Crystal record: PdAu5Ni4 (Cmmm)

This crystal was derived from Au3Cu2 (I4/mmm) by replacing 16.7% of the Au by Pd in an ordered pattern, then replacing Cu by Ni.

r2SCAN: meta-GGA DFT, gave the structure
HSE06: hybrid DFT, relaxed for itself
PBEsol: plane-wave DFT, relaxed for itself

Computing times, on virtual CPUs of a shared AMD EPYC server
Method | k-points | One run
r2SCAN | 8×8×8 | 2 min on 4 CPUs
PBEsol | 8×8×8 | 2 min on 2 CPUs
r2SCAN+rVV10 | 8×8×8 | 1.8 min on 2 CPUs
HSE06 | 8×8×8 | 1.9 min on 16 CPUs
HSEsol | 8×8×8 | 2 min on 16 CPUs
PBEsol+DMFT (w2dynamics) | 10×10×10 | not given
One run is the wall time to compute the 10-atom cell from scratch, at fixed geometry with those k-points, plus any analysis of its bands, orbitals and charges, which differs between methods. DMFT's k-points and times are for primitive cells, which can have fewer atoms, and one run covers its bands and all the iterations of its loop.

r2SCAN tends to overstate a metal's moments. HSE06 tends to make a metal's bands too wide and its moments too large, so a GGA is often nearer to measurement. The density of states is a broadened average over interpolated bands, and can be 20% or more from the value at the Fermi level itself. Bulk PdAu5Ni4 was computed with parallel spins. At its relaxed geometry under PBEsol, one antiparallel start ends within 15 meV per magnetic atom, so the true order is left open. That test may not hold for r2SCAN, which finds much larger moments.

Property | r2SCAN | HSE06 | PBEsol
Formation energy (eV/atom) | 0.080 | n/a | 0.061
Spin moment per atom (μB) | 0.29 | 0.41 | 0.21
Volume per atom (Å³) | 14.51 | n/a | 14.14
Bulk modulus (GPa) | 169 | n/a | 191
Density of states at E_F (states/eV per atom) | 0.95 | 0.22 | 1.11
Shear modulus (GPa) | 31 | n/a | 48

It has no band gap in r2SCAN, and the states at the Fermi level are mainly Ni d. It has none in HSE06 or HSEsol either. Dynamical mean-field theory (PBEsol+DMFT in w2dynamics; U = 8.5 eV and J = 0.93 eV on Ni d; U = 5.1 eV and J = 0.7 eV on Pd d) describes the paramagnet at 600 K. Such results depend on U and J. The paramagnet is a Fermi liquid. It has a mass enhancement of 3.3 and no large unscreened d moment.

At 0 K, PBEsol finds no imaginary vibration at the zone centre. In r2SCAN it is unstable against its elements.

data_PdAu5Ni4
_symmetry_space_group_name_H-M 'Cmmm'
_symmetry_Int_Tables_number 65
_cell_length_a 3.957
_cell_length_b 18.53
_cell_length_c 3.959
_cell_angle_alpha 90
_cell_angle_beta 90
_cell_angle_gamma 90
loop_
_atom_site_label
_atom_site_fract_x
_atom_site_fract_y
_atom_site_fract_z
Ni1 0 0.4071 0
Ni2 0 0.0932 0.5
Pd1 0 0 0
Au1 0 0.5 0.5
Au2 0 0.1891 0
Au3 0 0.3098 0.5